Relaxed structures from a DFT study of S on Ge's site in Ge (Fd-3m)

They can include metastable forms and reference structures, such as a clean host or a free molecule. Learned potentials proposed many of the starting structures, and made any amorphous part.

A periodic cell (Ge127S), relaxed in r2SCAN:
128
Lattice="11.353 -11.353 0 11.353 0 11.353 0 -11.353 11.353" pbc="T T T"
S 11.499 -11.211 1.283
Ge 7.828 -6.392 2.124
Ge 4.961 -3.526 2.124
Ge 10.558 -9.224 2.22
Ge 2.13 -0.798 2.221
Ge 6.392 -7.804 3.54
Ge 3.548 -4.961 3.54
Ge 12.034 -13.546 3.607
Ge 9.161 -10.67 3.607
Ge 4.975 -6.378 4.946
Ge 10.634 -12.071 4.983
Ge 7.773 -9.219 4.991
Ge 13.487 -9.22 4.979
Ge 10.646 -6.395 4.952
Ge 2.134 -3.58 4.991
Ge 7.807 -3.545 4.968
Ge 4.958 -0.707 4.952
Ge 12.062 -16.333 6.404
Ge 9.216 -13.491 6.4
Ge 14.898 -13.478 6.383
Ge 6.375 -10.644 6.405
Ge 12.062 -10.646 6.391
Ge 3.559 -7.793 6.378
Ge 9.228 -7.808 6.383
Ge 6.389 -4.965 6.381
Ge 10.641 -14.906 7.805
Ge 7.801 -12.065 7.806
Ge 13.479 -12.066 7.804
Ge 4.967 -9.215 7.798
Ge 10.643 -9.226 7.802
Ge 16.324 -9.223 7.804
Ge 2.139 -6.386 7.8
Ge 7.818 -6.378 7.794
Ge 13.484 -6.381 7.805
Ge 4.975 -3.535 7.794
Ge 10.647 -3.528 7.816
Ge 7.826 -0.707 7.817
Ge 9.23 -16.327 9.235
Ge 14.914 -16.315 9.215
Ge 6.38 -13.477 9.235
Ge 12.058 -13.484 9.228
Ge 17.742 -13.476 9.227
Ge 9.224 -10.646 9.226
Ge 14.902 -10.644 9.222
Ge 6.391 -7.793 9.214
Ge 12.064 -7.804 9.223
Ge 9.23 -4.964 9.226
Ge 12.17 -19.185 9.262
Ge 3.522 -10.538 9.261
Ge 10.696 -17.746 10.602
Ge 7.812 -14.896 10.643
Ge 13.484 -14.905 10.634
Ge 10.645 -12.061 10.644
Ge 16.316 -12.066 10.641
Ge 4.961 -12.012 10.601
Ge 7.802 -9.222 10.633
Ge 13.483 -9.224 10.638
Ge 19.149 -9.222 10.646
Ge 4.968 -6.386 10.636
Ge 10.641 -6.39 10.64
Ge 16.323 -6.383 10.642
Ge 7.776 -3.578 10.631
Ge 13.482 -3.557 10.644
Ge 10.561 -0.791 10.643
Ge 1.967 -9.389 10.791
Ge 9.255 -19.153 12.016
Ge 14.865 -19.194 11.956
Ge 3.553 -13.452 12.016
Ge 6.39 -16.317 12.062
Ge 12.067 -16.322 12.066
Ge 17.726 -16.334 12.065
Ge 9.227 -13.478 12.072
Ge 14.895 -13.485 12.063
Ge 20.512 -13.546 12.078
Ge 6.384 -10.639 12.065
Ge 12.065 -10.642 12.066
Ge 17.73 -10.645 12.067
Ge 9.221 -7.81 12.062
Ge 14.903 -7.804 12.06
Ge 12.06 -4.975 12.066
Ge 13.525 -17.751 13.429
Ge 4.956 -9.182 13.429
Ge 10.652 -14.899 13.479
Ge 16.317 -14.906 13.476
Ge 7.807 -12.053 13.479
Ge 13.484 -12.061 13.481
Ge 19.136 -12.074 13.482
Ge 10.645 -9.222 13.479
Ge 16.315 -9.223 13.482
Ge 7.801 -6.391 13.476
Ge 13.483 -6.391 13.48
Ge 10.631 -3.57 13.482
Ge 14.904 -21.946 14.877
Ge 12.114 -19.155 14.878
Ge 17.732 -19.165 14.898
Ge 9.232 -16.315 14.903
Ge 14.896 -16.329 14.898
Ge 20.57 -16.336 14.908
Ge 6.39 -13.475 14.902
Ge 12.062 -13.477 14.906
Ge 17.725 -13.489 14.908
Ge 9.23 -10.644 14.907
Ge 14.901 -10.645 14.909
Ge 12.062 -7.807 14.907
Ge 16.323 -17.738 16.314
Ge 13.485 -14.897 16.315
Ge 19.156 -14.904 16.317
Ge 10.654 -12.053 16.326
Ge 16.321 -12.063 16.326
Ge 7.81 -9.223 16.316
Ge 13.485 -9.221 16.323
Ge 10.645 -6.387 16.324
Ge 17.745 -21.993 17.743
Ge 14.908 -19.151 17.747
Ge 20.583 -19.163 17.748
Ge 12.068 -16.315 17.742
Ge 17.739 -16.323 17.744
Ge 9.231 -13.476 17.741
Ge 14.897 -13.479 17.749
Ge 12.069 -10.638 17.754
Ge 19.165 -17.738 19.156
Ge 16.324 -14.896 19.156
Ge 13.531 -12.014 19.17
Ge 10.694 -9.177 19.17
Ge 20.606 -21.942 20.579
Ge 17.741 -19.153 20.578
Ge 14.907 -16.317 20.578
Ge 12.116 -13.452 20.578

A periodic cell (Ge127S, charge -1, net moment 1 μB), relaxed in r2SCAN:
128
Lattice="11.353 -11.353 0 11.353 0 11.353 0 -11.353 11.353" pbc="T T T"
S 11.512 -11.204 1.304
Ge 7.825 -6.389 2.125
Ge 4.962 -3.528 2.125
Ge 10.545 -9.189 2.204
Ge 2.159 -0.817 2.206
Ge 6.394 -7.804 3.549
Ge 3.549 -4.96 3.55
Ge 12.059 -13.543 3.602
Ge 9.167 -10.644 3.598
Ge 10.636 -12.068 4.964
Ge 7.766 -9.232 4.999
Ge 13.476 -9.229 4.964
Ge 4.972 -6.382 4.954
Ge 10.647 -6.39 4.955
Ge 2.122 -3.59 5.001
Ge 7.807 -3.544 4.977
Ge 4.96 -0.706 4.956
Ge 12.059 -16.342 6.411
Ge 9.22 -13.486 6.392
Ge 14.901 -13.487 6.384
Ge 12.056 -10.65 6.39
Ge 6.365 -10.649 6.409
Ge 3.558 -7.797 6.386
Ge 9.221 -7.806 6.382
Ge 6.386 -4.967 6.393
Ge 10.635 -14.909 7.806
Ge 7.797 -12.071 7.806
Ge 13.479 -12.07 7.801
Ge 4.956 -9.23 7.809
Ge 10.637 -9.227 7.801
Ge 16.321 -9.22 7.804
Ge 2.125 -6.399 7.809
Ge 7.813 -6.384 7.805
Ge 13.485 -6.387 7.803
Ge 4.971 -3.54 7.806
Ge 10.655 -3.519 7.825
Ge 7.835 -0.697 7.826
Ge 9.222 -16.328 9.234
Ge 14.908 -16.329 9.221
Ge 6.378 -13.485 9.234
Ge 12.059 -13.489 9.228
Ge 17.749 -13.479 9.227
Ge 9.217 -10.646 9.227
Ge 14.899 -10.645 9.222
Ge 6.377 -7.798 9.221
Ge 12.062 -7.809 9.224
Ge 9.227 -4.959 9.226
Ge 12.16 -19.196 9.273
Ge 3.509 -10.546 9.273
Ge 10.682 -17.75 10.603
Ge 7.796 -14.911 10.647
Ge 13.482 -14.912 10.636
Ge 10.639 -12.067 10.639
Ge 16.319 -12.064 10.637
Ge 4.954 -12.025 10.602
Ge 7.794 -9.224 10.635
Ge 13.479 -9.229 10.64
Ge 19.156 -9.219 10.648
Ge 10.642 -6.387 10.637
Ge 16.325 -6.383 10.644
Ge 7.768 -3.587 10.642
Ge 13.488 -3.554 10.645
Ge 10.583 -0.779 10.646
Ge 4.947 -6.406 10.654
Ge 1.925 -9.425 10.801
Ge 14.834 -19.223 11.964
Ge 9.242 -19.14 12.035
Ge 3.564 -13.466 12.032
Ge 6.381 -16.324 12.083
Ge 12.06 -16.328 12.065
Ge 17.714 -16.345 12.069
Ge 9.217 -13.486 12.065
Ge 14.897 -13.487 12.059
Ge 20.521 -13.539 12.056
Ge 6.375 -10.645 12.063
Ge 12.058 -10.648 12.067
Ge 17.736 -10.647 12.066
Ge 9.219 -7.81 12.059
Ge 14.901 -7.805 12.06
Ge 12.059 -4.971 12.066
Ge 13.508 -17.762 13.437
Ge 4.942 -9.198 13.437
Ge 10.645 -14.902 13.476
Ge 16.311 -14.909 13.48
Ge 7.801 -12.059 13.476
Ge 13.485 -12.064 13.48
Ge 19.151 -12.072 13.479
Ge 10.641 -9.222 13.48
Ge 16.322 -9.22 13.478
Ge 7.797 -6.396 13.48
Ge 13.485 -6.385 13.479
Ge 10.634 -3.558 13.48
Ge 14.9 -21.979 14.881
Ge 12.081 -19.155 14.883
Ge 17.725 -19.175 14.896
Ge 9.226 -16.316 14.908
Ge 14.884 -16.332 14.896
Ge 20.572 -16.332 14.903
Ge 6.388 -13.478 14.907
Ge 12.059 -13.483 14.906
Ge 17.73 -13.487 14.902
Ge 9.221 -10.646 14.905
Ge 14.903 -10.642 14.905
Ge 12.065 -7.805 14.905
Ge 16.316 -17.742 16.309
Ge 13.473 -14.909 16.321
Ge 19.155 -14.905 16.315
Ge 10.65 -12.054 16.323
Ge 16.317 -12.069 16.321
Ge 7.797 -9.232 16.321
Ge 13.485 -9.222 16.322
Ge 10.639 -6.391 16.321
Ge 14.899 -19.16 17.737
Ge 20.579 -19.171 17.743
Ge 17.734 -16.325 17.739
Ge 14.888 -13.482 17.743
Ge 17.736 -22.006 17.755
Ge 12.052 -16.323 17.755
Ge 9.233 -13.473 17.751
Ge 12.066 -10.639 17.753
Ge 19.161 -17.742 19.15
Ge 16.318 -14.899 19.151
Ge 13.525 -12.021 19.171
Ge 10.685 -9.182 19.173
Ge 20.615 -21.956 20.593
Ge 17.74 -19.154 20.58
Ge 14.907 -16.323 20.578
Ge 12.106 -13.449 20.587

A periodic cell (Ge53S, charge +2), relaxed in HSE06:
54
Lattice="8.5147 -8.5147 0 8.5147 0 8.5147 0 -8.5147 8.5147" pbc="T T T"
Ge 4.97 -3.549 2.127
Ge 7.778 -6.354 2.156
Ge 2.165 -0.744 2.165
Ge 3.544 -4.966 3.533
Ge 9.172 -10.651 3.56
Ge 6.376 -7.847 3.556
Ge 7.797 -9.226 4.99
Ge 4.975 -6.354 4.952
Ge 10.652 -6.381 4.988
Ge 7.787 -3.556 4.95
Ge 2.15 -3.537 4.951
Ge 4.961 -0.739 4.952
Ge 9.189 -13.478 6.373
Ge 6.383 -10.653 6.398
Ge 12.052 -10.633 6.394
Ge 3.562 -7.845 6.372
Ge 9.224 -7.802 6.39
Ge 6.398 -4.971 6.394
Ge 7.819 -12.045 7.802
Ge 4.99 -9.22 7.803
Ge 10.639 -9.216 7.797
Ge 7.81 -6.39 7.797
Ge 13.461 -6.388 7.802
Ge 2.181 -6.339 7.762
Ge 10.633 -3.562 7.804
Ge 4.967 -3.545 7.773
Ge 7.744 -0.762 7.757
S 9.231 -16.313 9.181
Ge 6.385 -13.475 9.18
Ge 3.556 -10.647 9.182
Ge 9.23 -10.63 9.223
Ge 6.399 -7.802 9.224
Ge 12.051 -7.803 9.223
Ge 9.22 -4.976 9.224
Ge 12.081 -13.468 9.285
Ge 14.882 -10.657 9.288
Ge 10.645 -12.031 10.638
Ge 7.807 -9.224 10.627
Ge 13.447 -9.221 10.642
Ge 5.001 -6.388 10.642
Ge 10.643 -6.383 10.628
Ge 7.803 -3.579 10.642
Ge 6.394 -10.641 12.048
Ge 9.225 -7.803 12.041
Ge 12.076 -16.275 12.074
Ge 9.277 -13.472 12.072
Ge 14.896 -13.477 12.087
Ge 12.067 -10.648 12.085
Ge 13.481 -12.063 13.49
Ge 10.635 -9.213 13.451
Ge 7.814 -6.396 13.452
Ge 14.887 -16.279 14.885
Ge 12.066 -13.47 14.915
Ge 9.261 -10.645 14.888

A periodic cell (Ge53S, charge +1, net moment 1 μB), relaxed in HSE06:
54
Lattice="8.5147 -8.5147 0 8.5147 0 8.5147 0 -8.5147 8.5147" pbc="T T T"
Ge 7.747 -6.311 2.141
Ge 4.97 -3.545 2.14
Ge 2.202 -0.771 2.143
Ge 3.545 -4.97 3.544
Ge 9.216 -10.652 3.553
Ge 6.379 -7.811 3.552
Ge 7.809 -9.22 4.96
Ge 4.96 -6.37 4.968
Ge 10.641 -6.389 4.962
Ge 2.143 -3.556 4.968
Ge 7.793 -3.538 4.965
Ge 4.976 -0.724 4.965
Ge 9.186 -13.484 6.385
Ge 6.39 -10.638 6.379
Ge 12.062 -10.64 6.391
Ge 3.546 -7.84 6.386
Ge 9.224 -7.804 6.386
Ge 6.391 -4.965 6.391
Ge 7.801 -12.044 7.798
Ge 4.984 -9.227 7.799
Ge 10.643 -9.221 7.793
Ge 2.133 -6.38 7.781
Ge 7.808 -6.386 7.792
Ge 13.466 -6.384 7.8
Ge 10.646 -3.564 7.799
Ge 4.965 -3.549 7.792
Ge 7.792 -0.724 7.761
S 9.219 -16.324 9.223
Ge 6.364 -13.457 9.2
Ge 3.572 -10.666 9.2
Ge 9.229 -10.635 9.22
Ge 6.394 -7.8 9.221
Ge 12.057 -7.806 9.223
Ge 9.222 -4.972 9.222
Ge 12.058 -13.486 9.268
Ge 14.904 -10.639 9.263
Ge 10.638 -12.044 10.643
Ge 7.807 -9.222 10.625
Ge 13.468 -9.216 10.643
Ge 4.985 -6.392 10.644
Ge 10.645 -6.383 10.628
Ge 7.812 -3.562 10.642
Ge 9.226 -7.803 12.045
Ge 12.075 -16.309 12.07
Ge 9.238 -13.468 12.07
Ge 14.897 -13.474 12.071
Ge 6.396 -10.634 12.057
Ge 12.069 -10.646 12.072
Ge 13.482 -12.062 13.483
Ge 10.64 -9.22 13.45
Ge 7.807 -6.39 13.45
Ge 14.899 -16.286 14.895
Ge 12.061 -13.483 14.896
Ge 9.26 -10.644 14.895

A periodic cell (Ge53S), relaxed in HSE06:
54
Lattice="8.5147 -8.5147 0 8.5147 0 8.5147 0 -8.5147 8.5147" pbc="T T T"
Ge 7.718 -6.268 2.1
Ge 2.233 -0.805 2.098
Ge 4.962 -3.55 2.161
Ge 9.255 -10.656 3.535
Ge 6.38 -7.769 3.53
Ge 3.533 -4.981 3.56
Ge 7.816 -9.212 4.912
Ge 10.623 -6.405 4.922
Ge 4.938 -6.395 4.985
Ge 2.118 -3.581 4.988
Ge 7.794 -3.53 4.982
Ge 4.978 -0.719 4.981
Ge 6.393 -10.63 6.337
Ge 9.171 -13.51 6.402
Ge 12.059 -10.656 6.39
Ge 3.516 -7.848 6.4
Ge 9.218 -7.811 6.373
Ge 6.375 -4.969 6.389
Ge 7.775 -12.045 7.781
Ge 4.977 -9.248 7.781
Ge 10.637 -9.229 7.787
Ge 2.064 -6.445 7.816
Ge 7.8 -6.392 7.786
Ge 13.464 -6.375 7.78
Ge 4.95 -3.565 7.811
Ge 10.66 -3.574 7.778
Ge 7.833 -0.693 7.763
Ge 12.023 -13.519 9.249
Ge 6.326 -13.431 9.206
Ge 3.595 -10.704 9.204
Ge 9.215 -10.648 9.211
Ge 14.917 -10.63 9.228
Ge 6.378 -7.812 9.21
Ge 12.06 -7.805 9.208
Ge 9.225 -4.972 9.208
S 9.188 -16.357 9.298
Ge 10.619 -12.066 10.639
Ge 7.796 -9.231 10.621
Ge 13.484 -9.209 10.628
Ge 4.959 -6.412 10.64
Ge 10.644 -6.386 10.62
Ge 7.819 -3.551 10.628
Ge 14.894 -13.481 12.038
Ge 12.066 -10.647 12.038
Ge 9.22 -7.808 12.039
Ge 12.063 -16.359 12.057
Ge 9.189 -13.472 12.062
Ge 6.391 -10.635 12.071
Ge 10.64 -9.235 13.437
Ge 7.791 -6.392 13.438
Ge 13.479 -12.065 13.452
Ge 14.905 -16.299 14.9
Ge 12.052 -13.5 14.853
Ge 9.255 -10.645 14.899

A periodic cell (Ge53S, charge -1, net moment 1 μB), relaxed in HSE06:
54
Lattice="8.5147 -8.5147 0 8.5147 0 8.5147 0 -8.5147 8.5147" pbc="T T T"
S 8.66 -8.369 1.681
Ge 4.979 -3.536 2.107
Ge 7.721 -6.319 2.269
Ge 2.194 -0.796 2.269
Ge 3.548 -4.964 3.532
Ge 9.213 -10.729 3.6
Ge 6.299 -7.813 3.599
Ge 7.803 -9.224 4.935
Ge 10.653 -6.376 4.945
Ge 4.901 -6.389 4.989
Ge 2.124 -3.614 4.992
Ge 7.809 -3.515 4.966
Ge 4.999 -0.703 4.968
Ge 9.271 -13.569 6.421
Ge 12.077 -10.662 6.361
Ge 6.385 -10.646 6.354
Ge 3.462 -7.761 6.415
Ge 9.224 -7.803 6.362
Ge 6.365 -4.952 6.36
Ge 7.836 -12.071 7.733
Ge 4.958 -9.195 7.731
Ge 10.655 -9.227 7.76
Ge 7.8 -6.374 7.76
Ge 13.486 -6.372 7.755
Ge 4.959 -3.555 7.808
Ge 10.656 -3.545 7.755
Ge 8.059 -0.457 7.809
Ge 1.789 -6.731 7.931
Ge 11.938 -13.605 9.042
Ge 14.985 -10.558 9.05
Ge 6.403 -13.465 9.178
Ge 3.564 -10.628 9.177
Ge 9.226 -10.646 9.189
Ge 6.38 -7.803 9.189
Ge 12.072 -7.795 9.19
Ge 9.231 -4.957 9.19
Ge 10.682 -12.091 10.538
Ge 13.531 -9.227 10.547
Ge 4.938 -6.348 10.539
Ge 7.801 -3.498 10.547
Ge 7.817 -9.211 10.598
Ge 10.649 -6.38 10.603
Ge 14.904 -13.46 11.965
Ge 6.405 -10.623 12.044
Ge 12.085 -10.641 11.964
Ge 9.232 -7.797 12.041
Ge 12.119 -16.274 12.058
Ge 9.271 -13.424 12.059
Ge 13.495 -12.049 13.398
Ge 10.7 -9.222 13.408
Ge 7.811 -6.327 13.409
Ge 14.949 -16.267 14.874
Ge 12.087 -13.457 14.856
Ge 9.276 -10.598 14.874

A periodic cell (Ge53S, charge -2), relaxed in HSE06:
54
Lattice="8.5147 -8.5147 0 8.5147 0 8.5147 0 -8.5147 8.5147" pbc="T T T"
Ge 4.975 -3.539 2.11
Ge 7.709 -6.295 2.296
Ge 2.222 -0.806 2.3
Ge 9.185 -10.719 3.547
Ge 6.31 -7.843 3.544
Ge 3.544 -4.97 3.528
Ge 7.81 -9.218 4.92
Ge 10.654 -6.375 4.948
Ge 4.937 -6.394 4.964
Ge 2.122 -3.578 4.966
Ge 5.071 -0.702 5.05
Ge 7.814 -3.443 5.051
Ge 6.379 -10.65 6.325
Ge 9.251 -13.551 6.377
Ge 12.088 -10.673 6.378
Ge 3.477 -7.78 6.372
Ge 9.228 -7.801 6.364
Ge 6.357 -4.943 6.376
Ge 7.829 -12.062 7.715
Ge 4.965 -9.202 7.714
Ge 10.654 -9.233 7.766
Ge 7.796 -6.376 7.766
Ge 13.509 -6.391 7.755
Ge 10.633 -3.517 7.758
Ge 1.742 -6.774 7.88
Ge 4.921 -3.595 7.857
Ge 8.198 -0.308 8.012
Ge 11.884 -13.66 9.039
Ge 15.016 -10.527 9.008
Ge 6.397 -13.454 9.177
Ge 9.219 -10.654 9.194
Ge 3.573 -10.632 9.177
Ge 6.374 -7.812 9.193
Ge 12.078 -7.801 9.195
Ge 9.225 -4.952 9.196
Ge 13.512 -9.276 10.54
Ge 7.752 -3.516 10.54
S 9.732 -15.816 10.609
Ge 10.632 -12.136 10.552
Ge 7.806 -9.223 10.61
Ge 4.895 -6.398 10.554
Ge 10.638 -6.391 10.605
Ge 14.867 -13.494 11.96
Ge 12.051 -10.677 11.96
Ge 6.399 -10.631 12.076
Ge 9.224 -7.805 12.054
Ge 12.172 -16.328 12.159
Ge 9.216 -13.374 12.158
Ge 13.469 -12.075 13.403
Ge 10.673 -9.262 13.417
Ge 7.77 -6.354 13.418
Ge 12.066 -13.472 14.889
Ge 15.036 -16.335 14.971
Ge 9.204 -10.504 14.977

A periodic cell (Ge53S, charge -4), relaxed in HSE06:
54
Lattice="8.5147 -8.5147 0 8.5147 0 8.5147 0 -8.5147 8.5147" pbc="T T T"
Ge 2.087 -0.74 1.751
S 9.12 -7.34 2.092
Ge 5.139 -3.688 2.179
Ge 7.4 -5.951 2.468
Ge 9.325 -10.614 3.41
Ge 6.222 -7.757 3.603
Ge 3.566 -4.997 3.582
Ge 7.845 -9.182 4.79
Ge 10.589 -6.441 4.77
Ge 2.116 -3.536 4.93
Ge 5.013 -0.656 4.96
Ge 4.858 -6.434 5.108
Ge 7.884 -3.36 5.172
Ge 6.435 -10.613 6.255
Ge 9.217 -7.798 6.317
Ge 9.31 -13.574 6.368
Ge 12.116 -10.67 6.356
Ge 6.37 -4.93 6.403
Ge 3.458 -7.836 6.505
Ge 7.867 -12.047 7.653
Ge 10.662 -9.221 7.726
Ge 13.495 -6.434 7.666
Ge 4.97 -9.318 7.766
Ge 7.808 -6.389 7.775
Ge 10.737 -3.563 7.766
Ge 4.962 -3.553 7.89
Ge 1.776 -6.748 7.988
Ge 8.396 -0.203 8.236
Ge 15.092 -10.485 9.03
Ge 11.923 -13.63 9.085
Ge 6.412 -13.477 9.051
Ge 9.232 -10.641 9.172
Ge 6.374 -7.838 9.183
Ge 12.084 -7.8 9.185
Ge 9.253 -4.958 9.195
Ge 3.695 -10.805 9.316
Ge 10.637 -12.103 10.57
Ge 7.817 -9.232 10.621
Ge 13.538 -9.248 10.551
Ge 4.902 -6.428 10.577
Ge 10.653 -6.399 10.626
Ge 7.798 -3.512 10.569
Ge 12.004 -16.476 11.928
Ge 14.904 -13.514 11.953
Ge 12.075 -10.654 11.989
Ge 6.436 -10.645 12.121
Ge 9.242 -7.824 12.084
Ge 9.169 -13.284 12.178
Ge 13.493 -12.099 13.4
Ge 10.671 -9.281 13.487
Ge 7.767 -6.391 13.458
Ge 12.021 -13.559 14.782
Ge 15.069 -16.433 15.012
Ge 9.252 -10.477 15.144

A periodic cell (Ge53S, charge -3, net moment 1 μB), relaxed in HSE06:
54
Lattice="8.5147 -8.5147 0 8.5147 0 8.5147 0 -8.5147 8.5147" pbc="T T T"
Ge 5.012 -3.563 2.118
Ge 2.238 -0.818 2.161
Ge 7.63 -6.183 2.305
Ge 9.239 -10.697 3.509
Ge 6.296 -7.798 3.545
Ge 3.555 -4.968 3.544
Ge 7.829 -9.202 4.86
Ge 10.63 -6.404 4.882
Ge 4.92 -6.406 4.998
Ge 2.115 -3.57 4.964
Ge 5.065 -0.686 5.047
Ge 7.836 -3.416 5.096
Ge 6.406 -10.632 6.291
Ge 9.223 -7.804 6.349
Ge 9.276 -13.558 6.386
Ge 12.096 -10.679 6.38
Ge 3.47 -7.778 6.411
Ge 6.353 -4.937 6.388
Ge 7.837 -12.056 7.697
Ge 4.971 -9.227 7.713
Ge 13.51 -6.395 7.737
Ge 10.658 -3.532 7.75
Ge 10.656 -9.23 7.757
Ge 7.798 -6.38 7.766
Ge 1.731 -6.782 7.927
Ge 4.915 -3.6 7.882
Ge 8.24 -0.272 8.075
Ge 15.029 -10.519 9.012
Ge 11.873 -13.669 9.062
Ge 6.392 -13.441 9.155
Ge 3.618 -10.685 9.19
Ge 9.22 -10.65 9.192
Ge 6.372 -7.819 9.191
Ge 12.081 -7.799 9.193
Ge 9.232 -4.953 9.194
Ge 13.521 -9.264 10.549
S 9.546 -15.882 10.575
Ge 10.623 -12.13 10.568
Ge 7.808 -9.224 10.618
Ge 4.892 -6.413 10.568
Ge 10.647 -6.387 10.612
Ge 7.766 -3.512 10.55
Ge 14.876 -13.499 11.957
Ge 12.055 -10.669 11.968
Ge 12.135 -16.387 12.107
Ge 6.408 -10.634 12.097
Ge 9.23 -7.805 12.064
Ge 9.183 -13.353 12.165
Ge 13.475 -12.08 13.402
Ge 10.676 -9.26 13.44
Ge 7.774 -6.356 13.433
Ge 12.05 -13.504 14.85
Ge 15.054 -16.354 14.989
Ge 9.214 -10.481 15.026

A periodic cell (Ge53S, charge +2), relaxed in DD-RSH-CAM:
54
Lattice="8.5147 -8.5147 0 8.5147 0 8.5147 0 -8.5147 8.5147" pbc="T T T"
Ge 4.97 -3.549 2.127
Ge 7.778 -6.354 2.156
Ge 2.165 -0.744 2.165
Ge 3.544 -4.966 3.533
Ge 9.172 -10.651 3.56
Ge 6.376 -7.847 3.556
Ge 7.797 -9.226 4.99
Ge 4.975 -6.354 4.952
Ge 10.652 -6.381 4.988
Ge 7.787 -3.556 4.95
Ge 2.15 -3.537 4.951
Ge 4.961 -0.739 4.952
Ge 9.189 -13.478 6.373
Ge 6.383 -10.653 6.398
Ge 12.052 -10.633 6.394
Ge 3.562 -7.845 6.372
Ge 9.224 -7.802 6.39
Ge 6.398 -4.971 6.394
Ge 7.819 -12.045 7.802
Ge 4.99 -9.22 7.803
Ge 10.639 -9.216 7.797
Ge 7.81 -6.39 7.797
Ge 13.461 -6.388 7.802
Ge 2.181 -6.339 7.762
Ge 10.633 -3.562 7.804
Ge 4.967 -3.545 7.773
Ge 7.744 -0.762 7.757
S 9.231 -16.313 9.181
Ge 6.385 -13.475 9.18
Ge 3.556 -10.647 9.182
Ge 9.23 -10.63 9.223
Ge 6.399 -7.802 9.224
Ge 12.051 -7.803 9.223
Ge 9.22 -4.976 9.224
Ge 12.081 -13.468 9.285
Ge 14.882 -10.657 9.288
Ge 10.645 -12.031 10.638
Ge 7.807 -9.224 10.627
Ge 13.447 -9.221 10.642
Ge 5.001 -6.388 10.642
Ge 10.643 -6.383 10.628
Ge 7.803 -3.579 10.642
Ge 6.394 -10.641 12.048
Ge 9.225 -7.803 12.041
Ge 12.076 -16.275 12.074
Ge 9.277 -13.472 12.072
Ge 14.896 -13.477 12.087
Ge 12.067 -10.648 12.085
Ge 13.481 -12.063 13.49
Ge 10.635 -9.213 13.451
Ge 7.814 -6.396 13.452
Ge 14.887 -16.279 14.885
Ge 12.066 -13.47 14.915
Ge 9.261 -10.645 14.888

A periodic cell (Ge53S, charge +1, net moment 1 μB), relaxed in DD-RSH-CAM:
54
Lattice="8.5147 -8.5147 0 8.5147 0 8.5147 0 -8.5147 8.5147" pbc="T T T"
Ge 7.747 -6.311 2.141
Ge 4.97 -3.545 2.14
Ge 2.202 -0.771 2.143
Ge 3.545 -4.97 3.544
Ge 9.216 -10.652 3.553
Ge 6.379 -7.811 3.552
Ge 7.809 -9.22 4.96
Ge 4.96 -6.37 4.968
Ge 10.641 -6.389 4.962
Ge 2.143 -3.556 4.968
Ge 7.793 -3.538 4.965
Ge 4.976 -0.724 4.965
Ge 9.186 -13.484 6.385
Ge 6.39 -10.638 6.379
Ge 12.062 -10.64 6.391
Ge 3.546 -7.84 6.386
Ge 9.224 -7.804 6.386
Ge 6.391 -4.965 6.391
Ge 7.801 -12.044 7.798
Ge 4.984 -9.227 7.799
Ge 10.643 -9.221 7.793
Ge 2.133 -6.38 7.781
Ge 7.808 -6.386 7.792
Ge 13.466 -6.384 7.8
Ge 10.646 -3.564 7.799
Ge 4.965 -3.549 7.792
Ge 7.792 -0.724 7.761
S 9.219 -16.324 9.223
Ge 6.364 -13.457 9.2
Ge 3.572 -10.666 9.2
Ge 9.229 -10.635 9.22
Ge 6.394 -7.8 9.221
Ge 12.057 -7.806 9.223
Ge 9.222 -4.972 9.222
Ge 12.058 -13.486 9.268
Ge 14.904 -10.639 9.263
Ge 10.638 -12.044 10.643
Ge 7.807 -9.222 10.625
Ge 13.468 -9.216 10.643
Ge 4.985 -6.392 10.644
Ge 10.645 -6.383 10.628
Ge 7.812 -3.562 10.642
Ge 9.226 -7.803 12.045
Ge 12.075 -16.309 12.07
Ge 9.238 -13.468 12.07
Ge 14.897 -13.474 12.071
Ge 6.396 -10.634 12.057
Ge 12.069 -10.646 12.072
Ge 13.482 -12.062 13.483
Ge 10.64 -9.22 13.45
Ge 7.807 -6.39 13.45
Ge 14.899 -16.286 14.895
Ge 12.061 -13.483 14.896
Ge 9.26 -10.644 14.895

A periodic cell (Ge53S), relaxed in DD-RSH-CAM:
54
Lattice="8.5147 -8.5147 0 8.5147 0 8.5147 0 -8.5147 8.5147" pbc="T T T"
Ge 7.718 -6.268 2.1
Ge 2.233 -0.805 2.098
Ge 4.962 -3.55 2.161
Ge 9.255 -10.656 3.535
Ge 6.38 -7.769 3.53
Ge 3.533 -4.981 3.56
Ge 7.816 -9.212 4.912
Ge 10.623 -6.405 4.922
Ge 4.938 -6.395 4.985
Ge 2.118 -3.581 4.988
Ge 7.794 -3.53 4.982
Ge 4.978 -0.719 4.981
Ge 6.393 -10.63 6.337
Ge 9.171 -13.51 6.402
Ge 12.059 -10.656 6.39
Ge 3.516 -7.848 6.4
Ge 9.218 -7.811 6.373
Ge 6.375 -4.969 6.389
Ge 7.775 -12.045 7.781
Ge 4.977 -9.248 7.781
Ge 10.637 -9.229 7.787
Ge 2.064 -6.445 7.816
Ge 7.8 -6.392 7.786
Ge 13.464 -6.375 7.78
Ge 4.95 -3.565 7.811
Ge 10.66 -3.574 7.778
Ge 7.833 -0.693 7.763
Ge 12.023 -13.519 9.249
Ge 6.326 -13.431 9.206
Ge 3.595 -10.704 9.204
Ge 9.215 -10.648 9.211
Ge 14.917 -10.63 9.228
Ge 6.378 -7.812 9.21
Ge 12.06 -7.805 9.208
Ge 9.225 -4.972 9.208
S 9.188 -16.357 9.298
Ge 10.619 -12.066 10.639
Ge 7.796 -9.231 10.621
Ge 13.484 -9.209 10.628
Ge 4.959 -6.412 10.64
Ge 10.644 -6.386 10.62
Ge 7.819 -3.551 10.628
Ge 14.894 -13.481 12.038
Ge 12.066 -10.647 12.038
Ge 9.22 -7.808 12.039
Ge 12.063 -16.359 12.057
Ge 9.189 -13.472 12.062
Ge 6.391 -10.635 12.071
Ge 10.64 -9.235 13.437
Ge 7.791 -6.392 13.438
Ge 13.479 -12.065 13.452
Ge 14.905 -16.299 14.9
Ge 12.052 -13.5 14.853
Ge 9.255 -10.645 14.899
